Relaxed structures from a DFT study of interstitial Al in InAs (F-43m)

They can include metastable forms and reference structures, such as a clean host or a free molecule. Learned potentials proposed many of the starting structures, and made any amorphous part.

A periodic cell (AlAs27In27, charge +3), relaxed in r2SCAN+rVV10:
55
Lattice="9.1235 0 -9.1235 0 9.1235 -9.1235 9.1235 9.1235 0" pbc="T T T"
As 13.719 13.646 -16.763
As 10.699 10.647 -16.717
As 16.731 16.7 -16.734
In 9.143 6.093 -15.195
As 10.654 7.578 -13.678
As 13.721 10.601 -13.724
As 16.762 13.646 -13.724
As 13.665 16.659 -13.662
As 7.614 10.645 -13.637
As 10.709 13.719 -13.624
In 6.26 6.07 -12.167
In 9.147 9.09 -12.174
In 12.172 11.978 -12.169
Al 12.172 15.252 -12.161
As 10.655 4.549 -10.659
As 13.678 7.577 -10.657
As 16.716 10.646 -10.695
As 13.629 13.715 -10.712
As 10.675 16.673 -10.687
As 7.63 7.625 -10.611
As 4.602 10.646 -10.613
As 10.619 10.598 -10.617
As 7.581 13.649 -10.615
In 9.159 6.07 -9.156
In 9.066 0.091 -9.061
In 6.148 2.994 -9.057
In 6.108 9.13 -9.105
In 12.181 9.088 -9.144
In 9.132 12.157 -9.126
In 3.044 6.083 -8.964
As 7.607 4.619 -7.603
As 4.6 7.627 -7.582
As 10.613 7.622 -7.629
As 13.638 10.645 -7.614
As 7.612 10.656 -7.606
As 10.617 13.654 -7.583
In 12.173 6.071 -6.252
In 6.156 0.086 -6.151
In 9.068 2.995 -6.14
In 3.044 3.062 -6.063
In 6.056 6.071 -6.051
In 3.036 9.088 -6.06
In 9.114 9.13 -6.099
In 6.091 12.158 -6.09
As 4.557 4.55 -4.554
As 7.581 7.627 -4.6
As 10.617 10.651 -4.601
In 3.053 0.153 -3.049
In 0.029 3.05 -3.046
In 6.065 3.056 -3.037
In 3.045 6.066 -3.044
In 8.96 6.079 -3.042
In 6.063 9.091 -3.033
In 3.048 3.052 -0.031
In 6.073 6.091 -0.017

A periodic cell (AlAs27In27, charge +1), relaxed in r2SCAN+rVV10:
55
Lattice="9.1235 0 -9.1235 0 9.1235 -9.1235 9.1235 9.1235 0" pbc="T T T"
As 10.641 10.65 -16.735
As 13.697 13.682 -16.746
As 16.721 16.751 -16.716
In 9.115 6.123 -15.193
In 12.137 9.145 -15.192
In 15.201 12.192 -15.195
As 10.639 7.617 -13.671
As 7.575 10.645 -13.681
As 13.702 10.632 -13.699
As 10.624 13.681 -13.669
As 16.747 13.683 -13.693
As 13.643 16.679 -13.651
In 12.158 6.106 -12.151
In 9.115 9.145 -12.175
In 12.15 12.05 -12.159
In 9.126 3.062 -12.142
In 6.189 6.088 -12.133
In 15.197 9.144 -12.13
Al 12.148 15.222 -12.145
As 10.651 16.689 -10.658
As 10.644 4.578 -10.641
As 7.619 7.645 -10.611
As 13.673 7.618 -10.635
As 10.612 10.626 -10.609
As 4.572 10.668 -10.615
As 16.727 10.66 -10.638
As 7.559 13.674 -10.606
As 13.654 13.694 -10.646
In 9.086 0.015 -9.102
In 12.15 3.06 -9.121
In 9.126 6.087 -9.121
In 15.2 6.126 -9.109
In 12.182 9.146 -9.108
In 6.087 9.151 -9.097
In 15.206 12.133 -9.101
In 9.122 12.186 -9.11
In 3.046 6.096 -8.987
As 7.591 4.586 -7.604
As 4.579 7.643 -7.562
As 10.617 7.643 -7.619
As 7.599 10.672 -7.588
As 13.677 10.655 -7.576
As 10.615 13.68 -7.56
In 12.131 6.075 -6.188
In 9.087 3.005 -6.103
In 3.047 3.06 -6.061
In 6.071 6.075 -6.064
In 9.108 9.143 -6.077
In 15.204 9.118 -6.093
As 7.563 7.641 -4.573
As 10.616 10.672 -4.569
As 4.547 4.576 -4.541
In 3.031 0.102 -3.028
In 6.07 3.054 -3.043
In 8.983 6.083 -3.04

A periodic cell (AlAs27In27, charge +2, atomic moments summing to 0.5 μB), relaxed in r2SCAN+rVV10:
55
Lattice="9.1235 0 -9.1235 0 9.1235 -9.1235 9.1235 9.1235 0" pbc="T T T"
As 13.715 13.657 -16.76
As 10.672 10.639 -16.733
As 16.73 16.714 -16.729
In 9.137 6.097 -15.203
In 12.151 9.108 -15.192
As 10.652 7.586 -13.681
As 7.603 10.636 -13.666
As 13.718 10.605 -13.716
As 10.677 13.697 -13.659
As 16.76 13.656 -13.717
As 13.658 16.67 -13.658
In 6.235 6.077 -12.162
In 9.14 9.11 -12.182
In 12.173 12.009 -12.17
Al 12.172 15.221 -12.165
In 15.199 9.109 -12.144
As 10.655 4.553 -10.657
As 13.681 7.587 -10.651
As 16.732 10.642 -10.669
As 13.657 13.699 -10.683
As 10.681 16.677 -10.684
As 7.636 7.627 -10.617
As 10.623 10.609 -10.624
As 4.598 10.655 -10.618
As 7.583 13.659 -10.62
In 9.087 0.031 -9.09
In 6.123 2.995 -9.086
In 9.147 6.063 -9.142
In 15.207 6.099 -9.132
In 6.103 9.131 -9.11
In 12.184 9.11 -9.137
In 9.133 12.165 -9.125
In 3.058 6.086 -8.982
As 7.604 4.591 -7.604
As 4.597 7.63 -7.574
As 10.617 7.627 -7.636
As 13.663 10.64 -7.606
As 7.61 10.657 -7.606
As 10.627 13.661 -7.583
In 12.164 6.078 -6.232
In 6.121 0.031 -6.127
In 9.088 2.994 -6.123
In 3.053 3.053 -6.072
In 6.066 6.065 -6.061
In 9.114 9.128 -6.096
In 6.089 12.164 -6.086
As 4.558 4.552 -4.552
As 7.575 7.628 -4.593
As 10.622 10.654 -4.597
In 3.052 0.131 -3.045
In 0.02 3.047 -3.041
In 6.081 3.049 -3.046
In 3.047 6.076 -3.042
In 8.983 6.082 -3.05
In 3.041 3.049 -0.017

A periodic cell (AlAs64In64, charge +3), relaxed in r2SCAN+rVV10:
129
Lattice="-12.1647 0 12.1647 0 12.1647 12.1647 -12.1647 12.1647 0" pbc="T T T"
In -3.045 3.04 0.013
In -0.074 0.077 0.072
In -6.013 6.015 0.07
In -9.125 9.121 0.185
In -3.043 0.009 3.041
In -6.07 3.04 3.039
In -0.015 3.04 3.043
In -3.043 6.063 3.041
In -9.118 6.077 3.075
In -12.168 9.129 3.074
In -6.08 9.115 3.077
In -9.13 12.164 3.076
As -4.567 4.561 4.565
As -7.606 7.602 4.575
As -10.642 10.639 4.575
As -13.683 13.678 4.565
In -6.011 0.077 6.008
In -0.073 6.015 6.01
In -3.041 3.039 6.069
In -9.12 3.075 6.078
In -12.16 6.09 6.087
In -6.085 6.08 6.084
In -15.174 9.128 6.08
In -9.124 9.121 6.096
In -3.079 9.116 6.078
In -12.165 12.16 6.084
In -6.091 12.159 6.088
In -9.132 15.169 6.079
As -7.607 4.572 7.605
As -10.644 7.602 7.603
As -4.577 7.602 7.604
As -13.673 10.639 7.606
As -7.604 10.642 7.603
As -16.721 13.689 7.63
As -10.643 13.668 7.604
As -13.689 16.722 7.628
In -9.124 0.186 9.122
In -12.169 3.075 9.127
In -6.08 3.074 9.118
In -15.173 6.076 9.129
In -9.125 6.093 9.123
In -3.077 6.077 9.116
In -18.063 9.12 9.123
In -12.152 9.121 9.124
In -6.098 9.121 9.122
In -0.187 9.12 9.122
In -9.125 12.149 9.123
In -15.172 12.164 9.118
In -3.078 12.165 9.128
In -12.169 15.169 9.116
In -6.081 15.169 9.13
In -9.126 18.061 9.122
As -10.642 4.572 10.64
As -13.673 7.602 10.641
As -7.605 7.601 10.642
As -10.645 10.642 10.643
As -4.577 10.639 10.64
As -7.606 13.669 10.641
As -16.687 10.674 10.678
As -19.734 13.723 10.678
As -13.686 13.683 10.652
As -16.727 16.726 10.654
As -10.678 16.682 10.676
As -13.727 19.731 10.677
In -9.13 3.075 12.167
In -12.165 6.08 12.162
In -6.089 6.089 12.159
In -15.171 9.115 12.168
In -9.126 9.121 12.15
In -3.076 9.128 12.166
In -18.233 12.176 12.179
In -12.159 12.159 12.157
In -6.085 12.16 12.163
In -15.206 15.205 12.164
In -9.118 15.169 12.167
In -12.177 18.232 12.175
As -13.683 4.562 13.681
As -16.722 7.627 13.691
As -10.644 7.602 13.67
As -7.607 10.638 13.67
As -19.735 10.675 13.725
As -13.685 10.654 13.683
As -22.782 13.689 13.691
As -16.72 13.691 13.691
As -10.655 13.684 13.684
As -4.566 13.678 13.681
As -19.757 16.726 13.684
As -13.692 16.72 13.69
As -7.63 16.721 13.687
As -10.679 19.732 13.725
As -16.727 19.757 13.685
As -13.689 22.781 13.687
In -9.132 6.076 15.17
In -12.17 9.115 15.169
In -6.082 9.128 15.171
In -15.207 12.164 15.205
In -9.12 12.164 15.17
In -18.248 15.205 15.206
In -12.166 15.206 15.204
In -15.206 18.246 15.205
As -13.693 7.628 16.719
As -16.729 10.655 16.726
As -10.68 10.674 16.684
As -19.76 13.684 16.725
As -13.694 13.692 16.718
As -7.632 13.689 16.719
As -22.785 16.721 16.723
As -16.721 16.72 16.719
As -10.657 16.727 16.725
As -19.736 19.73 16.685
As -13.686 19.758 16.725
As -16.725 22.78 16.723
In -9.126 9.12 18.061
In -12.182 12.177 18.23
In -15.208 15.206 18.246
In -18.237 18.231 18.234
As -13.727 10.676 19.732
As -10.68 13.723 19.732
As -19.736 16.683 19.734
As -16.687 19.731 19.733
As -16.728 13.684 19.757
As -13.686 16.726 19.755
As -22.755 19.82 19.823
As -19.822 22.753 19.819
Al -21.29 21.301 21.287
As -13.693 13.69 22.78
As -16.725 16.722 22.782
As -19.825 19.821 22.752
As -22.757 22.753 22.754

A periodic cell (AlAs64In64, charge +1), relaxed in r2SCAN+rVV10:
129
Lattice="-12.1647 0 12.1647 0 12.1647 12.1647 -12.1647 12.1647 0" pbc="T T T"
In -0.032 0.018 0.029
In -3.039 3.037 0.004
In -6.051 6.04 0.033
In -9.118 9.11 0.144
In -3.043 0.006 3.04
In -6.079 3.036 3.044
In -0.009 3.036 3.035
In -3.043 6.077 3.04
In -9.116 6.067 3.065
In -12.177 9.128 3.065
In -6.071 9.111 3.06
In -9.133 12.174 3.06
As -4.564 4.563 4.56
As -7.604 7.602 4.568
As -10.643 10.641 4.568
As -13.684 13.683 4.563
In -0.037 6.037 6.048
In -6.056 0.018 6.054
In -3.049 3.035 6.074
In -9.114 3.056 6.073
In -12.159 6.082 6.089
In -6.083 6.079 6.081
In -15.184 9.129 6.071
In -9.123 9.122 6.087
In -3.063 9.11 6.069
In -12.165 12.163 6.082
In -6.086 12.156 6.085
In -9.133 15.18 6.066
As -7.605 4.567 7.604
As -10.643 7.603 7.604
As -4.571 7.602 7.603
As -13.679 10.641 7.604
As -7.605 10.642 7.603
As -16.725 13.683 7.61
As -10.644 13.678 7.603
As -13.698 16.712 7.609
In -9.127 0.133 9.122
In -12.175 3.057 9.133
In -6.076 3.055 9.113
In -15.183 6.068 9.131
In -9.124 6.087 9.123
In -3.069 6.066 9.114
In -18.106 9.109 9.13
In -12.16 9.122 9.124
In -6.089 9.122 9.122
In -0.147 9.108 9.115
In -15.188 12.173 9.115
In -9.124 12.159 9.123
In -3.062 12.173 9.132
In -12.182 15.179 9.115
In -6.07 15.181 9.13
In -9.127 18.094 9.122
As -10.644 4.567 10.642
As -13.68 7.602 10.643
As -7.605 7.604 10.642
As -10.644 10.642 10.642
As -4.57 10.641 10.642
As -7.605 13.678 10.642
As -16.692 10.665 10.669
As -19.744 13.714 10.668
As -13.688 13.679 10.654
As -16.731 16.719 10.651
As -10.674 16.681 10.671
As -13.728 19.734 10.67
In -9.135 3.056 12.172
In -12.166 6.08 12.164
In -6.09 6.082 12.157
In -15.187 9.111 12.176
In -9.125 9.123 12.158
In -3.067 9.127 12.175
In -18.241 12.168 12.172
In -12.162 12.156 12.162
In -6.084 12.164 12.164
In -15.207 15.203 12.166
In -9.118 15.18 12.178
In -12.173 18.236 12.171
As -13.687 4.563 13.683
As -16.723 7.606 13.688
As -10.645 7.602 13.677
As -13.687 10.647 13.685
As -7.605 10.642 13.677
As -19.743 10.666 13.721
As -22.803 13.684 13.688
As -16.724 13.685 13.688
As -10.655 13.68 13.687
As -4.565 13.684 13.682
As -19.762 16.72 13.682
As -13.689 16.72 13.688
As -7.612 16.714 13.694
As -10.673 19.735 13.725
As -16.73 19.753 13.684
As -13.696 22.795 13.693
In -9.134 6.067 15.18
In -12.179 9.11 15.185
In -6.074 9.128 15.182
In -15.207 12.162 15.206
In -9.116 12.173 15.187
In -18.246 15.203 15.205
In -12.166 15.204 15.206
In -15.206 18.242 15.206
As -13.691 7.605 16.721
As -16.727 10.648 16.725
As -10.672 10.665 16.689
As -19.758 13.68 16.725
As -13.69 13.686 16.721
As -7.612 13.684 16.722
As -22.804 16.714 16.715
As -16.724 16.72 16.723
As -10.652 16.721 16.729
As -19.743 19.735 16.686
As -13.685 19.753 16.728
As -16.72 22.796 16.718
In -9.134 9.108 18.103
In -12.175 12.167 18.238
In -15.206 15.204 18.246
In -18.242 18.237 18.239
As -13.724 10.665 19.74
As -10.672 13.716 19.74
As -19.742 16.683 19.738
As -16.688 19.736 19.74
As -16.726 13.681 19.757
As -13.683 16.721 19.76
As -22.799 19.766 19.779
As -19.79 22.775 19.786
Al -21.291 21.287 21.29
As -13.69 13.685 22.8
As -16.719 16.715 22.8
As -19.784 19.767 22.795
As -22.793 22.774 22.789

A periodic cell (AlAs64In64, charge +2, atomic moments summing to 0.6 μB), relaxed in r2SCAN+rVV10:
129
Lattice="-12.1647 0 12.1647 0 12.1647 12.1647 -12.1647 12.1647 0" pbc="T T T"
In -0.041 0.038 0.039
In -3.041 3.04 0.007
In -6.042 6.039 0.04
In -9.12 9.119 0.163
In -3.042 0.008 3.04
In -6.076 3.039 3.042
In -0.01 3.039 3.039
In -3.042 6.074 3.041
In -9.116 6.072 3.068
In -12.173 9.13 3.068
In -6.073 9.114 3.067
In -9.132 12.173 3.067
As -4.565 4.564 4.563
As -7.605 7.604 4.57
As -10.642 10.641 4.57
As -13.683 13.682 4.564
In -6.042 0.038 6.041
In -0.041 6.039 6.041
In -3.044 3.039 6.073
In -9.116 3.066 6.073
In -12.159 6.087 6.088
In -6.084 6.082 6.083
In -15.178 9.13 6.073
In -9.123 9.123 6.091
In -3.069 9.114 6.072
In -12.164 12.162 6.084
In -6.088 12.158 6.087
In -9.132 15.177 6.071
As -7.606 4.569 7.604
As -10.643 7.603 7.604
As -4.571 7.604 7.604
As -13.677 10.641 7.605
As -7.604 10.643 7.603
As -16.724 13.686 7.617
As -10.642 13.675 7.604
As -13.691 16.72 7.616
In -9.124 0.162 9.121
In -12.173 3.065 9.13
In -6.075 3.066 9.116
In -15.179 6.072 9.13
In -9.124 6.09 9.123
In -3.069 6.072 9.115
In -18.083 9.118 9.125
In -12.156 9.123 9.124
In -6.093 9.123 9.123
In -0.165 9.119 9.118
In -15.181 12.172 9.116
In -9.124 12.155 9.123
In -3.069 12.173 9.13
In -12.176 15.177 9.115
In -6.074 15.178 9.13
In -9.125 18.081 9.122
As -10.643 4.569 10.641
As -13.677 7.604 10.642
As -7.605 7.603 10.642
As -10.644 10.642 10.643
As -4.572 10.642 10.641
As -7.605 13.676 10.641
As -16.688 10.671 10.673
As -19.739 13.721 10.673
As -13.686 13.683 10.654
As -16.728 16.725 10.653
As -10.674 16.684 10.672
As -13.726 19.737 10.672
In -9.132 3.066 12.171
In -12.164 6.082 12.162
In -6.089 6.087 12.158
In -15.18 9.114 12.174
In -9.125 9.123 12.155
In -3.07 9.13 12.172
In -18.237 12.172 12.174
In -12.161 12.158 12.159
In -6.085 12.163 12.163
In -15.206 15.205 12.166
In -9.117 15.178 12.174
In -12.172 18.238 12.171
As -13.684 4.564 13.682
As -16.724 7.615 13.688
As -10.643 7.604 13.675
As -7.606 10.642 13.675
As -19.738 10.673 13.725
As -13.686 10.652 13.684
As -22.794 13.687 13.688
As -16.722 13.689 13.689
As -10.655 13.683 13.685
As -4.565 13.683 13.682
As -19.759 16.724 13.683
As -13.688 16.723 13.687
As -7.618 16.721 13.689
As -10.674 19.737 13.724
As -16.727 19.756 13.684
As -13.69 22.792 13.689
In -9.133 6.072 15.177
In -12.176 9.113 15.178
In -6.076 9.13 15.177
In -15.206 12.164 15.205
In -9.118 12.172 15.179
In -18.246 15.205 15.205
In -12.166 15.206 15.204
In -15.206 18.244 15.205
As -13.69 7.615 16.722
As -16.727 10.653 16.726
As -10.676 10.671 16.685
As -19.757 13.683 16.725
As -13.69 13.69 16.72
As -7.619 13.686 16.722
As -22.796 16.72 16.72
As -16.723 16.722 16.722
As -10.653 16.725 16.726
As -19.739 19.736 16.685
As -13.685 19.756 16.726
As -16.723 22.791 16.721
In -9.129 9.118 18.081
In -12.177 12.172 18.235
In -15.207 15.205 18.245
In -18.241 18.237 18.238
As -13.726 10.672 19.737
As -10.675 13.721 19.736
As -19.739 16.684 19.737
As -16.686 19.735 19.736
As -16.727 13.684 19.756
As -13.684 16.724 19.757
As -22.777 19.796 19.799
As -19.803 22.768 19.8
Al -21.287 21.293 21.288
As -13.689 13.687 22.793
As -16.722 16.721 22.793
As -19.801 19.796 22.775
As -22.773 22.769 22.772

A periodic cell (AlAs27In27, charge +3), relaxed in HSE06:
55
Lattice="9.1235 0 -9.1235 0 9.1235 -9.1235 9.1235 9.1235 0" pbc="T T T"
As 13.718 13.65 -16.755
As 10.698 10.645 -16.719
As 16.729 16.695 -16.73
As 10.652 7.58 -13.682
As 13.717 10.607 -13.717
As 16.755 13.65 -13.72
As 13.652 16.659 -13.651
As 7.618 10.644 -13.639
As 10.712 13.725 -13.622
In 6.258 6.073 -12.169
In 9.151 9.089 -12.171
In 12.17 11.98 -12.168
Al 12.172 15.248 -12.162
As 10.654 4.55 -10.657
As 13.683 7.581 -10.654
As 16.719 10.645 -10.693
As 13.626 13.722 -10.715
As 10.684 16.667 -10.692
As 7.63 7.622 -10.614
As 10.623 10.605 -10.62
As 4.6 10.65 -10.614
As 7.585 13.651 -10.619
In 9.159 6.072 -9.155
In 9.059 0.088 -9.055
In 6.152 2.989 -9.057
In 6.106 9.129 -9.107
In 12.175 9.089 -9.148
In 9.13 12.155 -9.125
In 3.046 6.081 -8.962
As 7.608 4.616 -7.604
As 4.597 7.625 -7.583
As 10.619 7.621 -7.628
As 13.641 10.643 -7.615
As 7.612 10.652 -7.606
As 10.622 13.655 -7.586
In 12.172 6.074 -6.253
In 6.157 0.087 -6.154
In 9.066 2.99 -6.146
In 3.043 3.058 -6.066
In 0.019 6.084 -6.072
In 6.057 6.073 -6.054
In 3.039 9.089 -6.06
In 9.115 9.127 -6.1
In 6.09 12.155 -6.09
As 4.557 4.553 -4.555
As 7.583 7.625 -4.597
As 10.619 10.652 -4.599
In 3.051 0.158 -3.048
In 0.025 3.052 -3.049
In 6.067 3.056 -3.039
In 3.044 6.07 -3.043
In 8.959 6.078 -3.044
In 6.064 9.092 -3.037
In 3.049 3.055 -0.026
In 6.073 6.085 -0.018

A periodic cell (AlAs27In27, charge +2, net moment 1 μB), relaxed in HSE06:
55
Lattice="9.1235 0 -9.1235 0 9.1235 -9.1235 9.1235 9.1235 0" pbc="T T T"
As 13.715 13.657 -16.76
As 10.672 10.639 -16.733
As 16.73 16.714 -16.729
In 9.137 6.097 -15.203
In 12.151 9.108 -15.192
As 10.652 7.586 -13.681
As 7.603 10.636 -13.666
As 13.718 10.605 -13.716
As 10.677 13.697 -13.659
As 16.76 13.656 -13.717
As 13.658 16.67 -13.658
In 6.235 6.077 -12.162
In 9.14 9.11 -12.182
In 12.173 12.009 -12.17
Al 12.172 15.221 -12.165
In 15.199 9.109 -12.144
As 10.655 4.553 -10.657
As 13.681 7.587 -10.651
As 16.732 10.642 -10.669
As 13.657 13.699 -10.683
As 10.681 16.677 -10.684
As 7.636 7.627 -10.617
As 10.623 10.609 -10.624
As 4.598 10.655 -10.618
As 7.583 13.659 -10.62
In 9.087 0.031 -9.09
In 6.123 2.995 -9.086
In 9.147 6.063 -9.142
In 15.207 6.099 -9.132
In 6.103 9.131 -9.11
In 12.184 9.11 -9.137
In 9.133 12.165 -9.125
In 3.058 6.086 -8.982
As 7.604 4.591 -7.604
As 4.597 7.63 -7.574
As 10.617 7.627 -7.636
As 13.663 10.64 -7.606
As 7.61 10.657 -7.606
As 10.627 13.661 -7.583
In 12.164 6.078 -6.232
In 6.121 0.031 -6.127
In 9.088 2.994 -6.123
In 3.053 3.053 -6.072
In 6.066 6.065 -6.061
In 9.114 9.128 -6.096
In 6.089 12.164 -6.086
As 4.558 4.552 -4.552
As 7.575 7.628 -4.593
As 10.622 10.654 -4.597
In 3.052 0.131 -3.045
In 0.02 3.047 -3.041
In 6.081 3.049 -3.046
In 3.047 6.076 -3.042
In 8.983 6.082 -3.05
In 3.041 3.049 -0.017

A periodic cell (AlAs27In27, charge +1), relaxed in HSE06:
55
Lattice="9.1235 0 -9.1235 0 9.1235 -9.1235 9.1235 9.1235 0" pbc="T T T"
As 10.641 10.65 -16.735
As 13.697 13.682 -16.746
As 16.721 16.751 -16.716
In 9.115 6.123 -15.193
In 12.137 9.145 -15.192
In 15.201 12.192 -15.195
As 10.639 7.617 -13.671
As 7.575 10.645 -13.681
As 13.702 10.632 -13.699
As 10.624 13.681 -13.669
As 16.747 13.683 -13.693
As 13.643 16.679 -13.651
In 12.158 6.106 -12.151
In 9.115 9.145 -12.175
In 12.15 12.05 -12.159
In 9.126 3.062 -12.142
In 6.189 6.088 -12.133
In 15.197 9.144 -12.13
Al 12.148 15.222 -12.145
As 10.651 16.689 -10.658
As 10.644 4.578 -10.641
As 7.619 7.645 -10.611
As 13.673 7.618 -10.635
As 10.612 10.626 -10.609
As 4.572 10.668 -10.615
As 16.727 10.66 -10.638
As 7.559 13.674 -10.606
As 13.654 13.694 -10.646
In 9.086 0.015 -9.102
In 12.15 3.06 -9.121
In 9.126 6.087 -9.121
In 15.2 6.126 -9.109
In 12.182 9.146 -9.108
In 6.087 9.151 -9.097
In 15.206 12.133 -9.101
In 9.122 12.186 -9.11
In 3.046 6.096 -8.987
As 7.591 4.586 -7.604
As 4.579 7.643 -7.562
As 10.617 7.643 -7.619
As 7.599 10.672 -7.588
As 13.677 10.655 -7.576
As 10.615 13.68 -7.56
In 12.131 6.075 -6.188
In 9.087 3.005 -6.103
In 3.047 3.06 -6.061
In 6.071 6.075 -6.064
In 9.108 9.143 -6.077
In 15.204 9.118 -6.093
As 7.563 7.641 -4.573
As 10.616 10.672 -4.569
As 4.547 4.576 -4.541
In 3.031 0.102 -3.028
In 6.07 3.054 -3.043
In 8.983 6.083 -3.04

A periodic cell (AlAs27In27, charge +3), relaxed in DD-RSH-CAM:
55
Lattice="9.1235 0 -9.1235 0 9.1235 -9.1235 9.1235 9.1235 0" pbc="T T T"
As 13.719 13.65 -16.756
As 10.697 10.645 -16.718
As 16.729 16.697 -16.73
As 10.653 7.58 -13.682
As 13.718 10.605 -13.719
As 16.756 13.649 -13.721
As 13.652 16.658 -13.651
As 7.618 10.644 -13.639
As 10.712 13.725 -13.622
In 6.259 6.073 -12.168
In 9.151 9.089 -12.171
In 12.17 11.979 -12.168
Al 12.172 15.247 -12.162
As 10.654 4.549 -10.657
As 13.683 7.58 -10.654
As 16.719 10.645 -10.693
As 13.626 13.722 -10.715
As 10.685 16.667 -10.692
As 7.63 7.623 -10.613
As 10.622 10.604 -10.619
As 4.601 10.65 -10.613
As 7.585 13.651 -10.618
In 9.16 6.072 -9.155
In 9.063 0.085 -9.058
In 6.149 2.992 -9.06
In 6.107 9.13 -9.106
In 12.176 9.088 -9.148
In 9.131 12.155 -9.125
In 3.046 6.081 -8.961
As 7.608 4.617 -7.604
As 4.599 7.626 -7.582
As 10.617 7.622 -7.628
As 13.641 10.643 -7.616
As 7.612 10.654 -7.606
As 10.621 13.655 -7.585
In 12.171 6.074 -6.254
In 6.154 0.083 -6.15
In 9.069 2.993 -6.143
In 3.043 3.058 -6.066
In 0.018 6.085 -6.073
In 6.056 6.073 -6.054
In 3.038 9.089 -6.06
In 9.114 9.128 -6.101
In 6.09 12.155 -6.089
As 4.556 4.552 -4.555
As 7.582 7.626 -4.598
As 10.618 10.652 -4.6
In 3.051 0.158 -3.049
In 0.025 3.051 -3.049
In 6.067 3.055 -3.039
In 3.044 6.069 -3.043
In 8.958 6.078 -3.044
In 6.064 9.091 -3.036
In 3.049 3.054 -0.026
In 6.074 6.085 -0.017

A periodic cell (AlAs27In27, charge +2, net moment 1 μB), relaxed in DD-RSH-CAM:
55
Lattice="9.1235 0 -9.1235 0 9.1235 -9.1235 9.1235 9.1235 0" pbc="T T T"
As 13.715 13.657 -16.76
As 10.672 10.639 -16.733
As 16.73 16.714 -16.729
In 9.137 6.097 -15.203
In 12.151 9.108 -15.192
As 10.652 7.586 -13.681
As 7.603 10.636 -13.666
As 13.718 10.605 -13.716
As 10.677 13.697 -13.659
As 16.76 13.656 -13.717
As 13.658 16.67 -13.658
In 6.235 6.077 -12.162
In 9.14 9.11 -12.182
In 12.173 12.009 -12.17
Al 12.172 15.221 -12.165
In 15.199 9.109 -12.144
As 10.655 4.553 -10.657
As 13.681 7.587 -10.651
As 16.732 10.642 -10.669
As 13.657 13.699 -10.683
As 10.681 16.677 -10.684
As 7.636 7.627 -10.617
As 10.623 10.609 -10.624
As 4.598 10.655 -10.618
As 7.583 13.659 -10.62
In 9.087 0.031 -9.09
In 6.123 2.995 -9.086
In 9.147 6.063 -9.142
In 15.207 6.099 -9.132
In 6.103 9.131 -9.11
In 12.184 9.11 -9.137
In 9.133 12.165 -9.125
In 3.058 6.086 -8.982
As 7.604 4.591 -7.604
As 4.597 7.63 -7.574
As 10.617 7.627 -7.636
As 13.663 10.64 -7.606
As 7.61 10.657 -7.606
As 10.627 13.661 -7.583
In 12.164 6.078 -6.232
In 6.121 0.031 -6.127
In 9.088 2.994 -6.123
In 3.053 3.053 -6.072
In 6.066 6.065 -6.061
In 9.114 9.128 -6.096
In 6.089 12.164 -6.086
As 4.558 4.552 -4.552
As 7.575 7.628 -4.593
As 10.622 10.654 -4.597
In 3.052 0.131 -3.045
In 0.02 3.047 -3.041
In 6.081 3.049 -3.046
In 3.047 6.076 -3.042
In 8.983 6.082 -3.05
In 3.041 3.049 -0.017

A periodic cell (AlAs27In27, charge +1), relaxed in DD-RSH-CAM:
55
Lattice="9.1235 0 -9.1235 0 9.1235 -9.1235 9.1235 9.1235 0" pbc="T T T"
As 10.641 10.65 -16.735
As 13.697 13.682 -16.746
As 16.721 16.751 -16.716
In 9.115 6.123 -15.193
In 12.137 9.145 -15.192
In 15.201 12.192 -15.195
As 10.639 7.617 -13.671
As 7.575 10.645 -13.681
As 13.702 10.632 -13.699
As 10.624 13.681 -13.669
As 16.747 13.683 -13.693
As 13.643 16.679 -13.651
In 12.158 6.106 -12.151
In 9.115 9.145 -12.175
In 12.15 12.05 -12.159
In 9.126 3.062 -12.142
In 6.189 6.088 -12.133
In 15.197 9.144 -12.13
Al 12.148 15.222 -12.145
As 10.651 16.689 -10.658
As 10.644 4.578 -10.641
As 7.619 7.645 -10.611
As 13.673 7.618 -10.635
As 10.612 10.626 -10.609
As 4.572 10.668 -10.615
As 16.727 10.66 -10.638
As 7.559 13.674 -10.606
As 13.654 13.694 -10.646
In 9.086 0.015 -9.102
In 12.15 3.06 -9.121
In 9.126 6.087 -9.121
In 15.2 6.126 -9.109
In 12.182 9.146 -9.108
In 6.087 9.151 -9.097
In 15.206 12.133 -9.101
In 9.122 12.186 -9.11
In 3.046 6.096 -8.987
As 7.591 4.586 -7.604
As 4.579 7.643 -7.562
As 10.617 7.643 -7.619
As 7.599 10.672 -7.588
As 13.677 10.655 -7.576
As 10.615 13.68 -7.56
In 12.131 6.075 -6.188
In 9.087 3.005 -6.103
In 3.047 3.06 -6.061
In 6.071 6.075 -6.064
In 9.108 9.143 -6.077
In 15.204 9.118 -6.093
As 7.563 7.641 -4.573
As 10.616 10.672 -4.569
As 4.547 4.576 -4.541
In 3.031 0.102 -3.028
In 6.07 3.054 -3.043
In 8.983 6.083 -3.04
